Relaxed structures from a DFT study of Ba on C's site in C (Fd-3m)

They can include metastable forms and reference structures, such as a clean host or a free molecule. Learned potentials proposed many of the starting structures, and made any amorphous part.

A periodic cell (BaC127, charge +3, atomic moments summing to 0.7 μB), relaxed in r2SCAN:
128
Lattice="7.1195 -7.1195 0 7.1195 0 7.1195 0 -7.1195 7.1195" pbc="T T T"
C 4.856 -3.958 1.345
C 3.157 -2.262 1.331
C 1.658 -0.748 1.626
C 6.367 -5.434 1.674
C 3.985 -4.883 2.227
C 2.232 -3.133 2.222
C 7.587 -8.503 2.265
C 5.742 -6.641 2.274
C 6.687 -7.55 3.126
C 8.449 -5.786 3.129
C 3.112 -4.003 3.107
C 1.34 -2.259 3.143
C 4.895 -2.22 3.103
C 3.156 -0.448 3.146
C 4.856 -5.764 3.152
C 6.66 -3.953 3.157
C 7.565 -10.233 3.998
C 5.787 -8.454 3.999
C 9.351 -8.457 4.016
C 4.008 -6.679 3.996
C 7.568 -6.671 4.014
C 2.232 -4.888 3.978
C 5.779 -4.883 4.024
C 4.005 -3.113 3.998
C 3.156 -5.779 4.85
C 6.66 -2.271 4.84
C 4.856 -0.463 4.843
C 6.681 -9.34 4.889
C 4.903 -7.562 4.889
C 8.459 -7.563 4.898
C 6.678 -5.781 4.899
C 10.239 -5.785 4.892
C 1.34 -3.967 4.852
C 4.895 -4.007 4.891
C 8.459 -4.008 4.891
C 3.112 -2.223 4.888
C 7.587 -11.963 5.728
C 2.281 -6.66 5.728
C 5.787 -10.23 5.776
C 9.351 -10.213 5.774
C 4.012 -8.456 5.774
C 11.104 -8.462 5.769
C 7.567 -8.45 5.78
C 5.792 -6.674 5.78
C 9.346 -6.672 5.781
C 4.026 -4.889 5.774
C 7.57 -4.898 5.781
C 5.779 -3.141 5.768
C 6.371 -0.79 6.323
C 1.656 -5.481 6.366
C 4.855 -2.269 6.649
C 6.686 -11.103 6.68
C 4.903 -9.341 6.668
C 8.459 -9.332 6.668
C 3.14 -7.557 6.674
C 6.681 -7.562 6.668
C 10.23 -7.563 6.667
C 4.909 -5.782 6.666
C 8.459 -5.785 6.669
C 12.008 -5.796 6.681
C 3.157 -3.964 6.663
C 6.678 -4.015 6.665
C 10.239 -4.008 6.668
C 8.45 -2.246 6.669
C 9.403 -11.961 7.543
C 12.86 -8.513 7.525
Ba 7.503 -13.791 7.561
C 5.74 -11.954 7.589
C 4.008 -10.234 7.551
C 7.568 -10.216 7.559
C 11.128 -10.231 7.564
C 2.283 -8.505 7.57
C 5.792 -8.45 7.556
C 9.347 -8.449 7.558
C 4.027 -6.673 7.556
C 7.569 -6.673 7.557
C 11.117 -6.673 7.557
C 5.792 -4.897 7.558
C 9.347 -4.897 7.556
C 7.568 -3.131 7.555
C 8.45 -11.1 8.444
C 6.678 -9.331 8.449
C 10.239 -9.337 8.446
C 4.909 -7.564 8.448
C 8.459 -7.561 8.445
C 12.008 -7.549 8.434
C 3.141 -5.79 8.44
C 6.681 -5.785 8.445
C 10.23 -5.782 8.448
C 4.903 -4.006 8.446
C 8.46 -4.014 8.447
C 6.687 -2.242 8.434
C 11.132 -12.009 9.341
C 5.778 -10.206 9.347
C 9.353 -10.227 9.34
C 12.907 -10.235 9.338
C 4.027 -8.457 9.341
C 11.131 -8.451 9.335
C 7.57 -8.448 9.333
C 5.792 -6.672 9.333
C 9.347 -6.673 9.333
C 7.567 -4.896 9.334
C 9.402 -13.807 9.386
C 7.55 -11.945 9.403
C 10.239 -11.122 10.227
C 8.458 -9.339 10.223
C 12.021 -9.341 10.224
C 6.678 -7.565 10.216
C 10.239 -7.561 10.222
C 4.903 -5.785 10.225
C 8.459 -5.783 10.217
C 6.681 -4.006 10.225
C 11.128 -13.786 11.119
C 9.353 -12.01 11.122
C 12.907 -12.012 11.114
C 7.578 -10.232 11.118
C 11.131 -10.233 11.117
C 5.779 -8.462 11.09
C 9.353 -8.455 11.111
C 7.567 -6.675 11.1
C 12.021 -11.126 12.009
C 10.239 -9.344 12.006
C 8.45 -7.561 11.985
C 6.687 -5.796 11.989
C 12.862 -13.824 12.839
C 7.552 -8.518 12.832
C 11.13 -12.014 12.898
C 9.353 -10.239 12.894

A periodic cell (BaC127, charge +3, atomic moments summing to 2 μB), relaxed in r2SCAN:
128
Lattice="7.1195 -7.1195 0 7.1195 0 7.1195 0 -7.1195 7.1195" pbc="T T T"
C 3.157 -2.266 1.338
C 4.844 -3.952 1.351
C 1.647 -0.763 1.606
C 6.327 -5.436 1.678
C 3.975 -4.883 2.235
C 2.231 -3.135 2.228
C 7.585 -8.511 2.266
C 5.717 -6.646 2.29
C 6.683 -7.554 3.131
C 8.441 -5.795 3.129
C 3.11 -4.004 3.114
C 4.895 -2.217 3.114
C 4.845 -5.767 3.165
C 6.656 -3.954 3.164
C 1.348 -2.263 3.152
C 3.156 -0.455 3.154
C 7.558 -10.235 4.002
C 5.783 -8.458 4.003
C 9.352 -8.461 4.022
C 4.004 -6.682 4.003
C 7.563 -6.676 4.019
C 2.23 -4.89 3.983
C 5.773 -4.883 4.033
C 4.005 -3.113 4.005
C 6.678 -9.343 4.893
C 4.9 -7.565 4.893
C 8.458 -7.567 4.902
C 3.157 -5.781 4.851
C 6.674 -5.784 4.904
C 10.234 -5.788 4.894
C 1.347 -3.965 4.855
C 4.895 -4.004 4.901
C 8.454 -4.01 4.892
C 6.669 -2.266 4.852
C 3.116 -2.223 4.896
C 4.859 -0.454 4.857
C 7.584 -11.97 5.727
C 2.283 -6.67 5.721
C 5.782 -10.233 5.778
C 9.351 -10.215 5.777
C 4.011 -8.46 5.777
C 7.563 -8.452 5.785
C 11.108 -8.46 5.777
C 5.788 -6.677 5.785
C 9.342 -6.674 5.785
C 4.024 -4.89 5.778
C 7.566 -4.899 5.785
C 5.78 -3.133 5.779
C 1.645 -5.509 6.356
C 6.411 -0.757 6.36
C 6.682 -11.106 6.683
C 4.899 -9.343 6.672
C 8.457 -9.335 6.67
C 3.137 -7.564 6.673
C 6.678 -7.564 6.673
C 10.227 -7.566 6.671
C 4.906 -5.785 6.67
C 8.455 -5.787 6.673
C 11.998 -5.791 6.685
C 3.156 -3.964 6.664
C 6.676 -4.015 6.671
C 10.235 -4.009 6.672
C 4.859 -2.261 6.664
C 8.454 -2.248 6.672
C 9.401 -11.968 7.533
C 12.864 -8.508 7.539
Ba 7.502 -13.731 7.631
C 5.716 -11.945 7.59
C 4.003 -10.233 7.555
C 7.563 -10.218 7.561
C 11.126 -10.233 7.566
C 2.285 -8.517 7.567
C 5.788 -8.452 7.56
C 9.342 -8.452 7.563
C 4.021 -6.679 7.558
C 7.565 -6.675 7.562
C 11.109 -6.674 7.562
C 5.788 -4.899 7.563
C 9.342 -4.898 7.56
C 7.568 -3.132 7.559
C 8.441 -11.108 8.442
C 10.234 -9.343 8.449
C 8.455 -7.564 8.45
C 11.999 -7.551 8.444
C 3.133 -5.797 8.439
C 6.678 -5.787 8.45
C 4.899 -4.009 8.449
C 6.686 -2.245 8.442
C 6.674 -9.333 8.453
C 4.906 -7.567 8.452
C 10.225 -5.783 8.454
C 8.457 -4.015 8.452
C 11.127 -12.015 9.341
C 9.346 -10.234 9.341
C 12.902 -10.24 9.342
C 4.024 -8.459 9.348
C 7.566 -8.452 9.338
C 11.123 -8.458 9.342
C 5.788 -6.674 9.338
C 9.342 -6.677 9.338
C 7.564 -4.898 9.339
C 9.401 -13.824 9.386
C 7.532 -11.946 9.41
C 5.773 -10.204 9.354
C 10.234 -11.129 10.227
C 8.455 -9.344 10.227
C 12.017 -9.346 10.229
C 6.676 -7.566 10.222
C 10.235 -7.565 10.228
C 4.898 -5.787 10.228
C 8.457 -5.785 10.222
C 6.678 -4.008 10.228
C 11.126 -13.79 11.123
C 9.346 -12.015 11.122
C 12.902 -12.014 11.117
C 7.569 -10.234 11.122
C 11.124 -10.237 11.119
C 5.78 -8.459 11.104
C 9.349 -8.46 11.113
C 7.568 -6.678 11.105
C 12.017 -11.127 12.01
C 10.237 -9.348 12.008
C 8.454 -7.565 11.989
C 6.685 -5.794 11.992
C 12.865 -13.817 12.849
C 7.559 -8.516 12.84
C 11.122 -12.014 12.898
C 9.349 -10.244 12.895

A periodic cell (BaC279, charge -2), relaxed in r2SCAN:
280
Lattice="0 -7.1195 10.6792 -7.1195 -10.6792 0 10.6792 0 -7.1195" pbc="T T T"
Ba 4.006 -10.236 -6.673
C 9.279 -1.401 -6.727
C 4.88 -7.555 -5.795
C 6.675 -5.779 -5.785
C 8.45 -4.008 -5.784
C 8.445 -0.437 -5.795
C 2.787 -9.018 -5.46
C 5.777 -6.674 -4.899
C 7.563 -4.894 -4.892
C 5.78 -3.115 -4.893
C 9.348 -3.113 -4.897
C 7.566 -1.333 -4.899
C 2.158 -10.181 -4.829
C 3.949 -8.387 -4.831
C 3.123 -11.113 -3.997
C 4.881 -9.351 -3.999
C 6.665 -7.567 -4.01
C 4.89 -5.775 -4
C 6.675 -4.001 -4.003
C 4.892 -2.226 -4.001
C 8.459 -2.22 -4.01
C 6.67 -0.445 -4.001
C 1.276 -9.34 -3.947
C 3.107 -7.504 -3.949
C 2.227 -12.01 -3.117
C 0.41 -10.231 -3.079
C 4.002 -10.23 -3.109
C 5.774 -8.455 -3.12
C 2.206 -8.436 -3.081
C 0.441 -6.667 -3.11
C 7.558 -6.677 -3.119
C 3.996 -6.638 -3.082
C 2.223 -4.885 -3.105
C 5.783 -4.889 -3.115
C 4.002 -3.11 -3.109
C 7.568 -3.111 -3.118
C 5.785 -1.338 -3.113
C 3.114 -12.908 -2.221
C -2.22 -11.123 -2.226
C 1.328 -11.123 -2.217
C 4.895 -11.122 -2.221
C -0.462 -9.343 -2.205
C 3.106 -9.337 -2.215
C 1.326 -7.554 -2.207
C 4.885 -7.556 -2.225
C -0.442 -5.78 -2.223
C 3.114 -5.764 -2.205
C 6.67 -5.784 -2.229
C 1.336 -4.003 -2.223
C 4.894 -4 -2.221
C 8.453 -4.004 -2.229
C 3.111 -2.219 -2.216
C 6.678 -2.226 -2.225
C 2.222 -13.796 -1.336
C 0.445 -12.016 -1.331
C 4.005 -12.005 -1.343
C -1.34 -10.231 -1.324
C 2.219 -10.231 -1.331
C 5.782 -10.231 -1.337
C 3.997 -8.45 -1.334
C 7.554 -8.455 -1.345
C -3.083 -8.437 -1.347
C 0.437 -8.448 -1.323
C -1.326 -6.665 -1.334
C 2.222 -6.665 -1.323
C 5.774 -6.676 -1.343
C 0.448 -4.892 -1.332
C 4.003 -4.887 -1.325
C 7.564 -4.895 -1.34
C 2.224 -3.11 -1.325
C 5.79 -3.115 -1.334
C 4.005 -1.331 -1.328
C 3.115 -14.683 -0.45
C 4.893 -12.887 -0.464
C 6.654 -7.564 -0.466
C 8.448 -5.788 -0.454
C 1.333 -12.908 -0.443
C -3.995 -11.114 -0.431
C -0.445 -11.125 -0.441
C 3.11 -11.122 -0.447
C -2.219 -9.338 -0.441
C 1.33 -9.342 -0.44
C 4.886 -9.342 -0.449
C -0.445 -7.558 -0.437
C 3.111 -7.561 -0.442
C -3.949 -7.505 -0.449
C -2.208 -5.765 -0.444
C 1.336 -5.78 -0.438
C 4.894 -5.785 -0.444
C -0.443 -4.008 -0.446
C 3.122 -4.004 -0.436
C 6.679 -4.009 -0.445
C 1.328 -2.231 -0.431
C 4.903 -2.23 -0.441
C 0.449 -13.8 0.448
C 4.007 -13.761 0.409
C -1.329 -12.017 0.448
C 2.221 -12.012 0.444
C 5.783 -12.005 0.435
C -3.107 -10.232 0.45
C 0.443 -10.232 0.448
C 3.998 -10.233 0.441
C 2.222 -8.452 0.447
C 5.772 -8.457 0.435
C -4.831 -8.388 0.393
C -1.333 -8.449 0.45
C 4.003 -6.676 0.446
C 7.531 -6.683 0.408
C -3.082 -6.639 0.442
C -1.327 -4.887 0.445
C 5.793 -4.906 0.446
C 9.348 -4.901 0.445
C 0.449 -3.121 0.448
C 0.446 -6.67 0.451
C 2.229 -4.896 0.452
C 4.041 -3.148 0.454
C 2.293 -1.4 0.501
C 1.34 -14.692 1.338
C -3.943 -12.961 1.343
C -0.44 -12.909 1.335
C 3.112 -12.899 1.328
C -2.214 -11.128 1.342
C 1.332 -11.122 1.334
C 4.886 -11.124 1.329
C -3.999 -9.353 1.327
C 6.655 -9.352 1.324
C -0.445 -9.341 1.339
C 3.111 -9.344 1.333
C -2.22 -7.557 1.337
C 1.335 -7.563 1.338
C 4.89 -7.567 1.331
C 8.397 -7.571 1.274
C -0.443 -5.783 1.34
C 3.118 -5.788 1.338
C 6.674 -5.794 1.327
C 10.243 -5.798 1.326
C 1.342 -4.015 1.344
C 4.915 -4.024 1.335
C -0.434 -2.233 1.326
C -5.457 -11.451 1.663
C 4.055 -15.511 2.159
C -1.325 -13.804 2.226
C 2.227 -13.797 2.226
C -3.08 -12.03 2.242
C 0.445 -12.012 2.224
C 4 -12.012 2.22
C -1.331 -10.233 2.228
C 2.222 -10.233 2.223
C 5.772 -10.242 2.219
C -3.118 -8.456 2.222
C 0.446 -8.453 2.227
C 4.002 -8.457 2.223
C 7.53 -8.473 2.207
C -1.333 -6.673 2.229
C 2.227 -6.677 2.228
C 5.783 -6.681 2.221
C 9.279 -6.73 2.158
C 0.448 -4.899 2.231
C 4.014 -4.907 2.228
C 7.569 -4.904 2.226
C 2.243 -3.149 2.244
C -6.622 -12.079 2.291
C -4.83 -10.285 2.292
C 1.328 -16.477 3.121
C -0.444 -14.685 3.113
C 3.121 -14.678 3.124
C -2.209 -12.911 3.121
C 1.329 -12.899 3.114
C 4.89 -12.898 3.109
C -0.444 -11.122 3.116
C 3.111 -11.123 3.112
C 6.654 -11.141 3.113
C 8.396 -9.403 3.11
C -2.221 -9.343 3.12
C 1.335 -9.343 3.114
C 4.889 -9.349 3.112
C -0.444 -7.563 3.118
C 3.116 -7.568 3.115
C 6.664 -7.573 3.108
C -2.229 -5.786 3.116
C 1.337 -5.789 3.119
C 4.898 -5.792 3.113
C -0.444 -4.012 3.121
C 3.125 -4.023 3.123
C -5.779 -12.962 3.174
C -3.947 -11.126 3.172
C -1.333 -15.576 4.002
C -3.108 -13.799 4.008
C 0.411 -13.762 4.005
C 3.999 -13.787 4.002
C -4.879 -12.027 4.036
C -1.335 -12.009 4.011
C 2.221 -12.01 4.003
C 5.773 -12.02 4.001
C 7.529 -10.269 4.001
C -3.084 -10.235 4.038
C 0.446 -10.233 4.003
C 4.001 -10.236 4.002
C -1.334 -8.453 4.004
C 2.226 -8.457 4.004
C 5.78 -8.46 4.002
C 0.447 -6.677 4.007
C 4.008 -6.68 4.004
C 7.558 -6.677 4.001
C -1.337 -4.899 4.005
C 2.231 -4.907 4.013
C 0.449 -3.15 4.039
C 2.158 -15.511 4.056
C -0.45 -16.462 4.893
C -2.221 -14.685 4.891
C 1.277 -14.625 4.897
C -3.997 -12.908 4.906
C -0.459 -12.889 4.891
C 3.107 -12.892 4.899
C -2.212 -11.121 4.908
C 1.333 -11.122 4.893
C 4.89 -11.124 4.895
C 6.666 -9.351 4.894
C -4.007 -9.342 4.893
C -0.444 -9.345 4.893
C 3.115 -9.347 4.893
C -2.23 -7.565 4.89
C 1.337 -7.568 4.894
C 4.895 -7.569 4.892
C -0.446 -5.788 4.894
C 3.12 -5.792 4.895
C 1.336 -4.024 4.912
C -3.106 -15.575 5.776
C 0.414 -15.558 5.798
C -4.889 -13.795 5.784
C -1.342 -13.789 5.784
C 2.207 -13.759 5.799
C -3.11 -12.013 5.791
C 0.438 -12.013 5.78
C 4.001 -12.008 5.787
C -1.33 -10.24 5.784
C 2.225 -10.233 5.783
C 0.446 -8.457 5.781
C 4.005 -8.458 5.783
C -1.338 -6.678 5.779
C 2.229 -6.679 5.783
C 5.791 -6.674 5.776
C 0.448 -4.905 5.791
C -2.207 -16.465 6.658
C -3.996 -14.681 6.662
C -0.457 -14.675 6.679
C -2.225 -12.903 6.674
C 1.328 -12.887 6.682
C -4.007 -11.12 6.67
C -0.443 -11.137 6.661
C 3.114 -11.119 6.679
C -2.233 -9.35 6.658
C 1.335 -9.349 6.67
C -0.45 -7.571 6.663
C 3.121 -7.567 6.67
C 1.339 -5.788 6.669
C -3.079 -17.352 7.532
C -4.878 -15.562 7.533
C 0.444 -10.267 7.534
C -1.35 -8.471 7.53
C -1.334 -15.568 7.566
C -3.111 -13.79 7.56
C -1.335 -12.02 7.559
C -3.12 -10.237 7.557
C 2.223 -8.452 7.568
C 0.446 -6.679 7.557
C -3.946 -16.461 8.399
C -5.782 -14.628 8.395
C -4.003 -12.891 8.445
C -2.23 -11.135 8.446
C -0.448 -9.4 8.397
C 1.325 -7.556 8.448
C -2.213 -14.674 8.451
C -4.828 -17.302 9.28
C -4.883 -13.762 9.327
C -3.117 -12.013 9.339
C -1.348 -10.265 9.328
C 0.394 -8.52 9.282
C -5.46 -16.138 9.908
C -0.772 -7.89 9.909

A periodic cell (BaC279), relaxed in r2SCAN:
280
Lattice="0 -7.1195 10.6792 -7.1195 -10.6792 0 10.6792 0 -7.1195" pbc="T T T"
C 9.329 -1.381 -6.719
Ba 3.816 -10.046 -6.485
C 4.859 -7.551 -5.778
C 6.668 -5.781 -5.783
C 8.452 -4.004 -5.784
C 8.445 -0.412 -5.78
C 2.701 -8.931 -5.371
C 5.773 -6.673 -4.891
C 7.562 -4.893 -4.892
C 5.787 -3.111 -4.894
C 9.35 -3.111 -4.898
C 7.569 -1.325 -4.893
C 2.098 -10.146 -4.766
C 3.915 -8.326 -4.767
C 3.108 -11.09 -3.991
C 4.857 -9.336 -3.992
C 6.662 -7.566 -4.007
C 4.887 -5.771 -3.992
C 6.678 -3.999 -4.003
C 4.898 -2.225 -4.005
C 8.461 -2.216 -4.009
C 6.669 -0.438 -3.996
C 1.233 -9.308 -3.9
C 3.079 -7.46 -3.901
C 2.223 -12.004 -3.114
C 0.393 -10.221 -3.059
C 3.99 -10.22 -3.098
C 5.769 -8.449 -3.115
C 0.427 -6.655 -3.096
C 7.558 -6.675 -3.116
C 3.991 -6.619 -3.06
C 2.22 -4.879 -3.1
C 5.788 -4.888 -3.112
C 4.01 -3.114 -3.115
C 7.571 -3.11 -3.117
C 5.791 -1.337 -3.116
C 2.183 -8.413 -3.047
C 3.114 -12.9 -2.222
C -2.212 -11.128 -2.231
C 1.324 -11.116 -2.21
C 4.888 -11.116 -2.219
C -0.476 -9.336 -2.19
C 3.096 -9.326 -2.201
C 4.882 -7.551 -2.213
C 1.31 -7.539 -2.183
C -0.455 -5.775 -2.215
C 3.111 -5.753 -2.189
C 6.673 -5.784 -2.224
C 1.336 -4.006 -2.226
C 4.901 -4.002 -2.22
C 8.457 -4.003 -2.226
C 3.124 -2.231 -2.23
C 6.683 -2.225 -2.225
C 2.225 -13.793 -1.334
C 0.446 -12.015 -1.327
C 4 -12.006 -1.335
C -1.345 -10.232 -1.319
C 2.214 -10.227 -1.32
C 5.776 -10.227 -1.332
C -3.1 -8.45 -1.344
C 7.555 -8.453 -1.34
C 0.426 -8.442 -1.308
C 3.995 -8.444 -1.321
C -1.34 -6.666 -1.327
C 2.216 -6.656 -1.308
C 5.781 -6.673 -1.332
C 0.443 -4.892 -1.33
C 4.009 -4.884 -1.317
C 7.57 -4.896 -1.336
C 2.237 -3.128 -1.338
C 5.798 -3.118 -1.334
C 4.026 -1.346 -1.343
C 4.89 -12.893 -0.452
C -3.97 -11.142 -0.461
C 6.665 -7.563 -0.451
C 1.354 -2.257 -0.459
C 3.117 -14.683 -0.446
C 1.336 -12.906 -0.439
C -0.445 -11.124 -0.438
C 3.108 -11.12 -0.439
C -2.227 -9.343 -0.439
C 1.325 -9.337 -0.431
C 4.886 -9.339 -0.44
C -0.456 -7.556 -0.429
C 3.108 -7.556 -0.431
C -3.98 -7.533 -0.448
C -2.224 -5.773 -0.44
C 1.331 -5.776 -0.429
C 4.899 -5.784 -0.437
C 8.456 -5.788 -0.448
C -0.445 -4.008 -0.447
C 3.129 -4.009 -0.436
C 6.684 -4.01 -0.442
C 4.914 -2.236 -0.446
C 4.006 -13.778 0.431
C -1.327 -12.019 0.448
C 5.778 -12.007 0.444
C -3.107 -10.244 0.442
C 3.998 -10.231 0.449
C 5.778 -8.453 0.445
C -4.853 -8.438 0.402
C -3.106 -6.657 0.446
C 7.554 -6.681 0.43
C -1.334 -4.89 0.447
C 9.351 -4.901 0.447
C 0.457 -3.125 0.439
C 4.046 -3.148 0.45
C 2.309 -1.417 0.436
C 0.452 -13.799 0.451
C 2.221 -12.013 0.451
C 0.441 -10.231 0.453
C -1.341 -8.45 0.454
C 2.219 -8.449 0.455
C 0.44 -6.668 0.456
C 4.005 -6.673 0.453
C 2.229 -4.895 0.454
C 5.8 -4.906 0.451
C 1.343 -14.691 1.343
C -3.94 -12.965 1.325
C -0.44 -12.908 1.339
C 3.112 -12.902 1.338
C -2.216 -11.13 1.338
C 1.331 -11.12 1.339
C 4.887 -11.121 1.336
C -4 -9.36 1.323
C -0.449 -9.341 1.341
C 3.11 -9.341 1.339
C 6.665 -9.345 1.333
C -2.23 -7.56 1.339
C 1.331 -7.56 1.342
C 4.893 -7.564 1.339
C 8.427 -7.573 1.302
C -0.448 -5.781 1.341
C 3.117 -5.785 1.342
C 6.683 -5.792 1.338
C 10.252 -5.803 1.323
C 1.342 -4.012 1.34
C 4.917 -4.025 1.337
C -0.428 -2.234 1.32
C -5.52 -11.39 1.473
C 4.049 -15.559 2.178
C -1.329 -13.8 2.227
C 2.223 -13.796 2.234
C -6.631 -12.06 2.243
C -3.094 -12.029 2.229
C 0.443 -12.009 2.227
C 3.998 -12.011 2.227
C -4.854 -10.277 2.242
C -1.336 -10.232 2.227
C 2.221 -10.231 2.227
C 5.777 -10.235 2.225
C -3.123 -8.456 2.223
C 0.442 -8.451 2.229
C 4.003 -8.453 2.227
C 7.551 -8.46 2.219
C -1.338 -6.673 2.229
C 2.225 -6.674 2.23
C 5.787 -6.676 2.228
C 9.331 -6.721 2.177
C 0.446 -4.896 2.229
C 4.013 -4.903 2.229
C 7.571 -4.897 2.234
C 2.243 -3.137 2.23
C 1.329 -16.46 3.146
C -0.45 -14.677 3.121
C 3.108 -14.673 3.147
C -5.778 -12.934 3.147
C -2.22 -12.906 3.118
C 1.323 -12.892 3.122
C 4.886 -12.898 3.118
C -3.979 -11.128 3.145
C -0.45 -11.119 3.117
C 3.11 -11.12 3.116
C 6.662 -11.129 3.116
C 8.424 -9.375 3.108
C -2.229 -9.343 3.116
C 1.332 -9.341 3.116
C 4.893 -9.343 3.115
C -0.448 -7.562 3.117
C 3.115 -7.564 3.116
C 6.671 -7.564 3.116
C -2.229 -5.784 3.116
C 1.335 -5.785 3.118
C 4.897 -5.787 3.118
C -0.444 -4.005 3.117
C 3.121 -4.014 3.119
C -1.34 -15.568 4.008
C -3.116 -13.793 4.006
C 3.99 -13.779 4.016
C 0.392 -13.742 4.015
C -4.893 -12.016 4.019
C -1.35 -11.999 4.009
C 2.216 -12.004 4.007
C 5.776 -12.014 4.007
C -3.111 -10.23 4.019
C 0.441 -10.23 4.003
C 4.003 -10.232 4.004
C 7.548 -10.247 4.003
C -1.339 -8.452 4.003
C 2.225 -8.454 4.003
C 5.785 -8.454 4.005
C 0.445 -6.675 4.005
C 4.007 -6.676 4.005
C 7.555 -6.664 4.013
C -1.335 -4.895 4.004
C 2.228 -4.899 4.008
C 0.447 -3.129 4.021
C 2.099 -15.448 4.092
C -0.457 -16.449 4.904
C -2.231 -14.678 4.896
C 1.234 -14.581 4.929
C -4.007 -12.902 4.9
C -0.479 -12.875 4.896
C 3.098 -12.882 4.91
C -2.232 -11.114 4.9
C 1.327 -11.118 4.894
C 4.892 -11.12 4.897
C -4.016 -9.339 4.894
C -0.449 -9.343 4.89
C 3.117 -9.345 4.89
C 6.674 -9.341 4.895
C -2.231 -7.564 4.891
C 1.336 -7.566 4.89
C 4.898 -7.564 4.893
C -0.445 -5.786 4.893
C 3.117 -5.787 4.893
C 1.335 -4.012 4.902
C -3.112 -15.572 5.779
C 0.382 -15.533 5.823
C -4.896 -13.792 5.785
C -1.358 -13.777 5.792
C 2.186 -13.729 5.823
C -3.123 -12.007 5.789
C 0.426 -12.002 5.783
C 4.001 -12.003 5.792
C -1.341 -10.234 5.781
C 2.226 -10.234 5.778
C 0.446 -8.458 5.776
C 4.01 -8.457 5.777
C -1.335 -6.677 5.779
C 2.231 -6.679 5.778
C 5.788 -6.669 5.781
C 0.448 -4.9 5.786
C -2.212 -16.461 6.661
C -4.003 -14.681 6.667
C -0.481 -14.659 6.696
C -2.24 -12.896 6.678
C 1.312 -12.868 6.695
C -4.014 -11.118 6.675
C -0.453 -11.13 6.661
C 3.113 -11.117 6.679
C 1.338 -9.353 6.659
C -2.233 -9.346 6.663
C -0.444 -7.572 6.661
C 3.127 -7.57 6.659
C 1.342 -5.789 6.665
C -3.08 -17.356 7.53
C -4.88 -15.573 7.542
C 0.445 -10.264 7.531
C -1.337 -8.471 7.539
C 2.237 -8.466 7.544
C 0.456 -6.687 7.55
C -1.35 -15.563 7.577
C -3.123 -13.789 7.567
C -1.345 -12.013 7.563
C -3.122 -10.233 7.562
C -3.945 -16.478 8.394
C -5.781 -14.654 8.422
C -2.234 -11.128 8.45
C -0.433 -9.404 8.392
C 1.354 -7.583 8.418
C -2.229 -14.675 8.459
C -4.011 -12.896 8.454
C -4.812 -17.366 9.262
C -4.896 -13.78 9.34
C -3.121 -12.012 9.344
C -1.339 -10.254 9.328
C 0.458 -8.537 9.261
C -5.521 -16.327 9.969
C -0.579 -7.83 9.969
